Bi3SbSeTe5 (Pm)

The starting structure is that of Bi2Te3 (R-3m), with 1/4 of the Bi replaced by Sb and 1/6 of the Te replaced by Se in one ordered arrangement.

Method
Structure relaxed by PBE+D3(BJ) in the program VASP. Also run on that structure: the hybrid HSE06@PBE (GPAW). Relaxed separately: the machine-learned potential PET-OMat-S+D3(BJ).

Computing times, on virtual CPUs of a shared server
Method | k-points | One run
PBE+D3(BJ) (VASP) | 4×6×3 | not given
r2SCAN+D4 (VASP) | 4×6×3 | not given
HSE06@PBE (GPAW) | 2×3×2 | 76 s on 4 CPUs
PET-OMat-S+D3(BJ) | n/a | under 1 s on 1 CPU
One run is the wall time to compute the 10-atom cell from scratch, at fixed geometry with those k-points, plus any analysis of its bands, orbitals and charges, which differs between methods.

Spin-orbit coupling is left out of the properties listed below, though the crystal holds Bi and Te.

Structure
{"space_group": "Pm (No. 6)", "abc_angstrom": [7.473, 4.311, 10.312], "angles": [90, 103.97, 90], "sites": [["Se", "1a", 0.7913, 0, 0.3534], ["Sb", "1b", 0.897, 0.5, 0.2087], ["Te", "1a", 0.9981, 0, 0.0138], ["Te", "1a", 0.2017, 0, 0.6275], ["Te", "1b", 0.2849, 0.5, 0.3762], ["Te", "1b", 0.5063, 0.5, 0.0009], ["Te", "1b", 0.7135, 0.5, 0.6175], ["Bi", "1a", 0.5993, 0, 0.7911], ["Bi", "1a", 0.4072, 0, 0.2033], ["Bi", "1b", 0.1006, 0.5, 0.8076]]}

Stability
At 0 K, PBE+D3(BJ) finds no imaginary vibration at the zone centre.

Properties
Property | PBE+D3(BJ) | HSE06@PBE | PET-OMat-S+D3(BJ)
Band gap (eV) | 0.24 | 0.52 | n/a
Formation energy (eV/atom) | −0.216 | n/a | −0.215
Volume per atom (Å³) | 32.24 | n/a | 32.41
Bulk modulus (GPa) | n/a | n/a | 36
Highest TO phonon at Γ (cm⁻¹) | 157 | n/a | 157

The PBE+D3(BJ) gap is so narrow that the bands may be crossed or inverted.